Orthorhombic Pb5S2Se3 from first principles

The starting structure is that of PbSe (Fm-3m), with 2/5 of the Se replaced by S in one ordered arrangement.

HSE06: hybrid DFT (our DFT code), gave the structure
r2SCAN: meta-GGA DFT (our DFT code), relaxed for itself
r2SCAN+SOC: meta-GGA DFT (our DFT code), relaxed for itself
PET-OMat-S: machine-learned potential, relaxed for itself

Computing times, on virtual CPUs of a shared AMD EPYC server
Method | k-points | One run
HSE06 (our DFT code) | 6×6×6 | 56 s on 8 CPUs
r2SCAN (our DFT code) | 6×6×6 | 1.8 min on 1 CPU
r2SCAN+SOC (our DFT code) | 6×6×6 | 66 s on 4 CPUs
OFR2 (VASP) | 6×6×6 | not given
HSEsol (our DFT code) | 4×4×4 | 53 s on 4 CPUs
PET-OMat-S | n/a | under 1 s on 1 CPU
One run is the wall time to compute the 10-atom cell from scratch, at fixed geometry with those k-points, plus any analysis of its bands, orbitals and charges, which differs between methods. Semilocal runs correct the energies, forces and stresses of HSEsol (our DFT code) for a coarse k-mesh, and a single run's time leaves them out.

The formation energy's elemental references include the S8 molecule.

Method | Band gap (eV) | Formation energy (eV/atom) | Volume per atom (Å³) | Highest TO phonon at Γ (cm⁻¹)
HSE06 | 0.80 | −0.588 | 28.26 | n/a
r2SCAN | 0.66 | −0.681 | 28.34 | n/a
r2SCAN+SOC | 0.12 | −0.565 | 28.17 | n/a
PET-OMat-S | n/a | −0.556 | 28.84 | 182

In HSE06 the gap is direct.

The polar vibrations of monochalcogenides of Ge, Sn or Pb are sensitive to the pseudopotential, the basis and, with a narrow gap or none, the k-mesh. Under one functional, two programs can differ on them by tens of cm⁻¹, and even on whether the cell is stable, so a difference between methods needn't come from the functional. At 0 K, PBEsol in our DFT code finds no imaginary vibration at the zone centre, though PET-OMat-S finds it unstable, with imaginary vibration at the zone centre (down to 33i cm⁻¹).

The crystal is orthorhombic, Immm (No. 71), with a = 4.302 Å, b = 6.099 Å, c = 21.539 Å. Its sites are S 4j (1/2, 0, 0.2004); Se 4j (0, 1/2, 0.1020), 2b (1/2, 0, 0); Pb 4i (0, 0, 0.2960), 4i (0, 0, 0.1030), 2c (0, 0, 1/2).